Relaxed structures: Pt3Hg

In Pt3Hg, one Hg atom in 8 was replaced by Zn, Ga or Au. All runs used one cell of 32 atoms, in which the atoms and the lattice relaxed.

Zn substituting for Hg in Pt3Hg (Pm-3m), 1 in 8, relaxed in r2SCAN (VASP):
{"group": "Pm-3m", "cell": {"a": 8.044}, "sites": [["Hg", "1b", 0.5, 0.5, 0.5], ["Hg", "3c", 0, 0.5, 0.5], ["Hg", "3d", 0, 0, 0.5], ["Pt", "12i", 0, 0.2445, 0.2445], ["Pt", "12j", 0.2489, 0.2489, 0.5], ["Zn", "1a", 0, 0, 0]]}

Zn substituting for Hg in Pt3Hg (Pm-3m), 1 in 8, relaxed in PBEsol (VASP):
{"group": "Pm-3m", "cell": {"a": 7.983}, "sites": [["Hg", "1b", 0.5, 0.5, 0.5], ["Hg", "3c", 0, 0.5, 0.5], ["Hg", "3d", 0, 0, 0.5], ["Pt", "12i", 0, 0.245, 0.245], ["Pt", "12j", 0.249, 0.249, 0.5], ["Zn", "1a", 0, 0, 0]]}

Ga substituting for Hg in Pt3Hg (Pm-3m), 1 in 8, relaxed in r2SCAN (VASP):
{"group": "Pm-3m", "cell": {"a": 8.048}, "sites": [["Ga", "1a", 0, 0, 0], ["Hg", "1b", 0.5, 0.5, 0.5], ["Hg", "3c", 0, 0.5, 0.5], ["Hg", "3d", 0, 0, 0.5], ["Pt", "12i", 0, 0.2442, 0.2442], ["Pt", "12j", 0.2491, 0.2491, 0.5]]}

Ga substituting for Hg in Pt3Hg (Pm-3m), 1 in 8, relaxed in PBEsol (VASP):
{"group": "Pm-3m", "cell": {"a": 7.987}, "sites": [["Ga", "1a", 0, 0, 0], ["Hg", "1b", 0.5, 0.5, 0.5], ["Hg", "3c", 0, 0.5, 0.5], ["Hg", "3d", 0, 0, 0.5], ["Pt", "12i", 0, 0.2447, 0.2447], ["Pt", "12j", 0.2491, 0.2491, 0.5]]}

Au substituting for Hg in Pt3Hg (Pm-3m), 1 in 8, relaxed in r2SCAN (VASP):
{"group": "Pm-3m", "cell": {"a": 8.063}, "sites": [["Au", "1a", 0, 0, 0], ["Hg", "1b", 0.5, 0.5, 0.5], ["Hg", "3c", 0, 0.5, 0.5], ["Hg", "3d", 0, 0, 0.5], ["Pt", "12i", 0, 0.2485, 0.2485], ["Pt", "12j", 0.2498, 0.2498, 0.5]]}

Au substituting for Hg in Pt3Hg (Pm-3m), 1 in 8, relaxed in PBEsol (VASP):
{"group": "Pm-3m", "cell": {"a": 8.0}, "sites": [["Au", "1a", 0, 0, 0], ["Hg", "1b", 0.5, 0.5, 0.5], ["Hg", "3c", 0, 0.5, 0.5], ["Hg", "3d", 0, 0, 0.5], ["Pt", "12i", 0, 0.2484, 0.2484], ["Pt", "12j", 0.2498, 0.2498, 0.5]]}
